Relaxed structures: Cu2FeAlO4

Films of Cu2FeAlO4 with (11-20) faces were cut to different thicknesses. Each has the bulk's composition, and bare surfaces. The in-plane lattice was held at the bulk's, and all atoms relaxed.

Cu2FeAlO4 (P-3m1), spin-polarized, relaxed in r2SCAN:
{"group": "P-3m1", "cell": {"a": 2.923, "c": 11.428}, "sites": [["Al", "1b", 0, 0, 0.5], ["Cu", "2d", "1/3", "2/3", 0.2546], ["Fe", "1a", 0, 0, 0], ["O", "2d", "1/3", "2/3", 0.0953], ["O", "2d", "1/3", "2/3", 0.4175]]}

The (11-20) surface of Cu2FeAlO4 (P-3m1), 4.2 Å film, spin-polarized, relaxed in r2SCAN:
24
Lattice="11.4279 0 0 0 5.0633 0 0 0 15.8186" pbc="T T F"
O 10.357 1.053 6.444
O 1.071 4.01 6.444
O 6.664 1.064 6.468
Cu 8.534 1.073 6.55
Cu 2.894 3.99 6.55
O 4.764 3.999 6.468
Fe 0 2.532 6.601
Al 5.714 2.532 6.649
Fe 0 0 7.909
Al 5.714 0 7.909
O 1.133 1.574 7.909
Cu 2.905 1.605 7.909
O 4.726 1.591 7.909
O 6.702 3.472 7.909
Cu 8.523 3.458 7.909
O 10.295 3.489 7.909
Fe 0 2.532 9.218
Al 5.714 2.532 9.17
Cu 8.534 1.073 9.269
Cu 2.894 3.99 9.269
O 6.664 1.064 9.35
O 10.357 1.053 9.375
O 1.071 4.01 9.375
O 4.764 3.999 9.35

The (11-20) surface of Cu2FeAlO4 (P-3m1), 4.2 Å film, spin-polarized, relaxed in PBEsol (doubtful):
24
Lattice="11.3535 0 0 0 4.882 0 0 0 15.8186" pbc="T T F"
O 6.644 0.989 6.441
O 4.709 3.893 6.441
O 10.321 0.923 6.539
O 1.032 3.959 6.539
Cu 8.499 0.957 6.603
Al 5.677 2.441 6.62
Cu 2.854 3.925 6.603
Fe 0 2.441 6.676
Fe 0 0 7.909
Al 5.677 0 7.909
O 1.145 1.477 7.909
Cu 2.898 1.477 7.909
O 4.7 1.545 7.909
O 6.654 3.337 7.909
Cu 8.456 3.405 7.909
O 10.208 3.405 7.909
Fe 0 2.441 9.143
Cu 8.499 0.957 9.215
Al 5.677 2.441 9.199
Cu 2.854 3.925 9.215
O 10.321 0.923 9.279
O 1.032 3.959 9.279
O 6.644 0.989 9.378
O 4.709 3.893 9.378

The (11-20) surface of Cu2FeAlO4 (P-3m1), 5.6 Å film, spin-polarized, relaxed in r2SCAN:
32
Lattice="11.4279 0 0 0 5.0633 0 0 0 17.2279" pbc="T T F"
O 10.343 1.026 6.321
O 1.084 4.037 6.321
O 6.649 1.083 6.428
O 4.779 3.981 6.428
Cu 8.522 1.069 6.48
Cu 2.906 3.995 6.48
Fe 0 2.532 6.554
Al 5.714 2.532 6.801
Fe 0 0 7.64
Al 5.714 0 7.638
O 1.065 1.639 7.903
O 4.718 1.576 7.949
O 10.363 3.424 7.903
O 6.71 3.487 7.949
Cu 2.869 1.631 7.996
Cu 8.559 3.432 7.996
Cu 8.559 0.901 9.232
Cu 2.869 4.163 9.232
O 10.363 0.892 9.325
O 6.71 0.956 9.279
O 4.718 4.107 9.279
O 1.065 4.171 9.325
Fe 0 2.532 9.588
Al 5.714 2.532 9.59
Al 5.714 0 10.426
Fe 0 0 10.674
Cu 2.906 1.463 10.748
Cu 8.522 3.6 10.748
O 4.779 1.449 10.8
O 6.649 3.614 10.8
O 1.084 1.505 10.907
O 10.343 3.558 10.907

The (11-20) surface of Cu2FeAlO4 (P-3m1), 5.6 Å film, spin-polarized, relaxed in PBEsol (doubtful):
32
Lattice="11.3535 0 0 0 4.882 0 0 0 17.2279" pbc="T T F"
O 10.296 0.866 6.45
O 6.632 1.003 6.405
O 4.721 3.879 6.405
O 1.057 4.016 6.45
Cu 8.488 0.936 6.553
Fe 0 2.441 6.642
Cu 2.866 3.946 6.553
Al 5.677 2.441 6.739
Al 5.677 0 7.686
Fe 0 0 7.757
O 4.683 1.544 7.945
O 6.671 3.338 7.945
O 1.036 1.556 8.036
Cu 2.84 1.553 8.029
Cu 8.514 3.329 8.029
O 10.318 3.326 8.036
Cu 8.514 0.888 9.199
O 10.318 0.885 9.192
O 1.036 3.997 9.192
Cu 2.84 3.994 9.199
O 6.671 0.897 9.283
O 4.683 3.985 9.283
Fe 0 2.441 9.471
Al 5.677 2.441 9.542
Al 5.677 0 10.489
Fe 0 0 10.586
Cu 2.866 1.505 10.675
Cu 8.488 3.377 10.675
O 4.721 1.438 10.823
O 1.057 1.575 10.778
O 10.296 3.307 10.778
O 6.632 3.444 10.823

The (11-20) surface of Cu2FeAlO4 (P-3m1), 7.0 Å film, spin-polarized, relaxed in r2SCAN:
40
Lattice="11.4279 0 0 0 5.0633 0 0 0 18.6372" pbc="T T F"
O 10.341 1.022 6.303
O 1.087 4.041 6.303
Fe 0 2.532 6.426
Cu 8.519 1.046 6.482
O 6.65 1.055 6.457
Cu 2.909 4.017 6.482
O 4.778 4.008 6.457
Al 5.714 2.532 6.704
Fe 0 0 7.69
Al 5.714 0 7.8
O 1.076 1.66 7.813
O 10.352 3.404 7.813
O 4.726 1.635 7.928
Cu 2.875 1.675 7.938
O 6.702 3.429 7.928
Cu 8.553 3.388 7.938
O 10.377 0.836 9.319
O 6.665 0.864 9.319
Cu 8.546 0.852 9.319
Fe 0 2.532 9.319
Al 5.714 2.532 9.319
O 1.051 4.227 9.319
Cu 2.882 4.211 9.319
O 4.762 4.199 9.319
O 4.726 1.635 10.709
Cu 2.875 1.675 10.699
O 6.702 3.429 10.709
Cu 8.553 3.388 10.699
Al 5.714 0 10.837
O 1.076 1.66 10.824
O 10.352 3.404 10.824
Fe 0 0 10.948
Al 5.714 2.532 11.933
Cu 8.519 1.046 12.155
O 6.65 1.055 12.18
Fe 0 2.532 12.211
Cu 2.909 4.017 12.155
O 4.778 4.008 12.18
O 10.341 1.022 12.334
O 1.087 4.041 12.334

The (11-20) surface of Cu2FeAlO4 (P-3m1), 7.0 Å film, spin-polarized, relaxed in PBEsol (doubtful):
40
Lattice="11.3535 0 0 0 4.882 0 0 0 18.6372" pbc="T T F"
O 6.633 0.982 6.421
O 4.72 3.9 6.421
O 10.286 0.871 6.543
O 1.068 4.011 6.543
Cu 8.478 0.922 6.619
Fe 0 2.441 6.646
Cu 2.875 3.96 6.619
Al 5.677 2.441 6.655
Fe 0 0 7.842
Al 5.677 0 7.793
O 4.692 1.578 7.909
O 6.662 3.304 7.909
O 1.071 1.547 7.994
Cu 2.86 1.562 8.003
Cu 8.494 3.32 8.003
O 10.283 3.335 7.994
O 6.637 0.832 9.319
Cu 8.514 0.832 9.319
O 10.369 0.821 9.319
Fe 0 2.441 9.319
Al 5.677 2.441 9.319
O 4.716 4.05 9.319
O 0.984 4.061 9.319
Cu 2.839 4.05 9.319
O 1.071 1.547 10.644
Cu 2.86 1.562 10.634
Cu 8.494 3.32 10.634
O 10.283 3.335 10.644
O 4.692 1.578 10.729
O 6.662 3.304 10.729
Fe 0 0 10.795
Al 5.677 0 10.844
Cu 8.478 0.922 12.018
Fe 0 2.441 11.991
Al 5.677 2.441 11.982
Cu 2.875 3.96 12.018
O 10.286 0.871 12.094
O 1.068 4.011 12.094
O 6.633 0.982 12.216
O 4.72 3.9 12.216
